Crystal record: Na2La2O3Se (Imm2)

This crystal was built from Na2Bi2S3Se (Imm2; itself made from NaBiS2 by substitution) by replacing S by O, then replacing Bi by La.

How was it computed?
PBE: plane-wave DFT (VASP), gave the structure
MACE-MPA-0: machine-learned potential, relaxed for itself

Computing times, on virtual CPUs of a shared server
Method | k-points | One run
PBE (VASP) | 7×7×7 | 5 min on 4 CPUs
MACE-MPA-0 | n/a | under 1 s on 1 CPU
One run is the wall time to compute the 8-atom cell from scratch, at fixed geometry with those k-points, plus any analysis of its bands, orbitals and charges, which differs between methods.

A machine-learned potential finds that this structure, once disturbed, distorts and gains at least 21 meV per atom.

Where are the atoms?
The crystal is orthorhombic (Imm2). Its primitive cell in extended XYZ format, in Å:
8
Lattice="7.5485 -2.3576 -2.4798 7.5485 2.3576 2.4798 -7.5485 -2.3576 2.4798" pbc="T T T"
Na 14.197 0 0
Na 3.837 0 2.48
O 6.484 -2.358 0
O 11.787 0 0
O 4.624 0 0
Se 0.919 -2.358 0
La 4.075 -2.358 0
La 6.917 0 0

What is known of its stability?
At 0 K, MACE-MPA-0 finds almost no stiffness against one strain.

What does the calculation predict?
Method | Band gap (eV) | Formation energy (eV/atom) | Volume per atom (Å³) | Harmonic-mean electron mass (m_e)
PBE | 2.40 | −2.368 | 22.07 | 0.441
MACE-MPA-0 | n/a | −2.452 | 22.23 | n/a

In PBE the gap is direct; the valence edge is mainly O p. The hybrid HSE06@PBE in the program GPAW has no result, as it didn't converge within the allowed steps.